Monoclinic In2Sc3P2N3 from first principles

In2Sc3P2N3 was derived from Y2Sc3N5 (C2/m; itself made from ScN by substitution) by replacing Y by In, then replacing 40% of the N by P in an ordered pattern.

Method
Structure relaxed by r2SCAN in our DFT code. Relaxed separately: PBEsol (our DFT code), the machine-learned potential PET-OMAD-S and r2SCAN+D3(BJ) (our DFT code).

Computing times, on virtual CPUs of a shared AMD EPYC server
Method | k-points | One run
r2SCAN (our DFT code) | 10×10×10 | 2.5 min on 2 CPUs
r2SCAN (VASP) | 10×10×10 | not given
PBEsol (our DFT code) | 10×10×10 | 2.6 min on 1 CPU
r2SCAN+D3(BJ) (our DFT code) | 10×10×10 | 74 s on 2 CPUs
HSE12s (our DFT code) | 10×10×10 | 1.7 min on 16 CPUs
HSE06 (our DFT code) | 10×10×10 | 85 s on 16 CPUs
PET-OMAD-S | n/a | under 1 s on 1 CPU
One run is the wall time to compute the 10-atom cell from scratch, at fixed geometry with those k-points, plus any analysis of its bands, orbitals and charges, which differs between methods.

A machine-learned potential finds that this structure, once disturbed, distorts and gains at least 45 meV per atom. The formation energy's elemental references include orthorhombic P. The density of states is a broadened average over interpolated bands, and can be 20% or more from the value at the Fermi level itself.

Structure
The crystal is monoclinic, C2/m (No. 12), with a = 11.357 Å, b = 3.313 Å, c = 9.196 Å, β = 115.0°. Its sites are N 4i (0.3784, 0, 0.562), 2a (0, 0, 0); P 4i (0.1897, 0, 0.787); Sc 4i (0.1955, 0, 0.344), 2c (0, 0, 1/2); In 4i (0.3964, 0, 0.061).

Properties
Property | r2SCAN | PBEsol | PET-OMAD-S | r2SCAN+D3(BJ)
Formation energy (eV/atom) | −0.918 | −0.816 | −0.836 | −0.967
Volume per atom (Å³) | 15.67 | 15.32 | 15.44 | 15.24
Bulk modulus (GPa) | n/a | n/a | 96 | n/a
Density of states within 0.4 eV of E_F (states/eV per atom) | 0.17 | 0.20 | n/a | 0.16

It has no band gap in r2SCAN, and the states at the Fermi level are mainly Sc d and P p. It has none in HSE12s or HSE06 either.

Stability
At 0 K, PET-OMAD-S finds it unstable, with imaginary vibration at the zone centre (down to 125i cm⁻¹).